Relaxed structures: MoO2

In a sheet of MoO2, a fraction x of the Mo atoms was replaced by Nb. Every composition used one cell of 12 atoms with 4 of these sites, and the atoms and the in-plane lattice relaxed.

A sheet of NbMo3O8, relaxed in PBEsol (VASP):
12
Lattice="5.683 0 0 -2.8415 4.9216 0 0 0 15.4469" pbc="T T F"
O 1.443 0.807 6.524
O 4.24 0.807 6.524
O 0 3.307 6.524
O 2.841 3.281 6.531
Nb 0 1.641 7.723
Mo 2.841 1.635 7.723
Mo -1.416 4.104 7.723
Mo 1.416 4.104 7.723
O 1.443 0.807 8.923
O 4.24 0.807 8.923
O 0 3.307 8.923
O 2.841 3.281 8.916

A sheet of NbMoO4, relaxed in PBEsol (VASP):
12
Lattice="5.7607 -0.0051 0 -2.8847 4.9864 0 0 0 15.4559" pbc="T T F"
O 1.42 0.841 6.539
O 4.342 0.814 6.546
O 0.02 3.31 6.546
O 2.858 3.331 6.539
Mo 0.004 1.658 7.728
Nb 2.868 1.665 7.728
Mo 1.442 4.149 7.728
Nb -1.455 4.161 7.728
O 1.42 0.841 8.917
O 4.342 0.814 8.91
O 0.02 3.31 8.91
O 2.858 3.331 8.917

A sheet of Nb3MoO8, relaxed in PBEsol (VASP):
12
Lattice="5.8257 0 0 -2.9129 5.0452 0 0 0 15.465" pbc="T T F"
O 1.456 0.841 6.548
O 4.369 0.828 6.557
O 0.011 3.37 6.557
O 2.902 3.37 6.557
Nb 0.014 1.674 7.732
Nb 2.899 1.674 7.732
Nb -1.456 4.221 7.732
Mo 1.456 4.204 7.732
O 1.456 0.841 8.917
O 4.369 0.828 8.908
O 0.011 3.37 8.908
O 2.902 3.37 8.908
